Ba5V3Mn2O15 (P-3m1)

The starting structure is that of BaVO3 (P-3m1), with the V on one of its sites replaced by Mn.

Method
VASP relaxed the atoms and the lattice in PBE+U, with PBE PAW potentials (O, V_pv, Mn_pv, Ba_sv_GW), a 520 eV cutoff, Gaussian smearing of 0.05 eV, U = 3.25 eV on V d, U = 3.9 eV on Mn d and 5×5×2 k-points along the computed cell's own vectors. r2SCAN was run once at that geometry, with no U, from the same starting spins. The spins are collinear and spin–orbit coupling is left out, so no moment has an orbital part. An atom's moment is the part within a sphere round it, so the atoms' moments needn't add up to the cell's. In a test, such moments on V to Ni lay typically 0.2 to 0.4 μB from measured ordered moments. In a test, a search of spin orders like the one below ended with antiparallel spins for three in four known antiferromagnets, and with parallel ones for seven in eight ferromagnets.

Computing times, on virtual CPUs of a shared Intel Xeon server
Method | k-points | Work | Runs | Total CPU time
PBE+U (VASP) | 5×5×2 | 1 cell of 25 atoms, relaxed | 9 | 6.2 h
r2SCAN (VASP) | 5×5×2 | 1 cell of 25 atoms, fixed geometry | 1 | 66 min
A total includes any relaxation, mostly from another method's geometry, and further runs for band edges, spin states, other properties or references, whose cells and meshes can differ.

A machine-learned potential finds that the relaxed structure, once disturbed, distorts and gains about 34 meV per atom or more. In a metal, r2SCAN tends to overstate moments. The PBE+U formation energy is against the pure elements, each relaxed by the same method but with no U on V or Mn. It includes the fitted corrections of Wang et al. (2021) that the Materials Project uses: −0.687 eV for each O, −1.700 eV for each V and −1.668 eV for each Mn. In a test on known compounds, such values lay typically 0.05 eV per atom from measured enthalpies, and over 0.18 in one case of ten. It doesn't show whether the crystal is stable against other compounds.

Structure
The crystal is trigonal, P-3m1 (No. 164), with a = 5.743 Å, c = 11.867 Å. These and the sites are of the conventional cell, and the computed one has 25 atoms.

Element | Site | Position | Spin moment in PBE+U (μB) | Spin moment in r2SCAN (μB)
O | 6i | 0.3061, 0.1531, 0.4022 | −0.03 | 0.01
O | 6i | 0.1772, 0.3545, 0.1853 | −0.02 | 0.00
O | 3e | 0, 1/2, 0 | −0.02 | −0.01
V | 1b | 0, 0, 1/2 | 0.12 | 0.18
V | 2d | 1/3, 2/3, 0.0996 | 0.23 | 0.24
Mn | 2c | 0, 0, 0.2780 | 4.25 | 3.99
Ba | 2d | 1/3, 2/3, 0.4112 | 0.00 | 0.00
Ba | 2d | 2/3, 1/3, 0.2099 | 0.00 | 0.00
Ba | 1a | 0, 0, 0 | 0.00 | 0.00

Results
Net spin moment of the 25-atom cell: PBE+U gives 9.00 μB, r2SCAN gives 9.00 μB
Formation energy: PBE+U gives −2.711 eV/atom
Volume: PBE+U gives 13.56 Å³ per atom

In PBE+U the state given has parallel spins, and no gap or one of under 0.1 eV. Its spins started with sizes of 3 μB on V and 5 μB on Mn. The crystal was first relaxed from a start with parallel spins, and one other pattern of signs was then tried at that geometry. The first state is the one given. The other had antiparallel spins that cancel, and lay 25 meV per atom of Mn above it. An order that wasn't tried may lie lower. The relaxation kept the symmetry of the atoms and their starting spins. Any distortions of under 0.02 Å were then averaged out.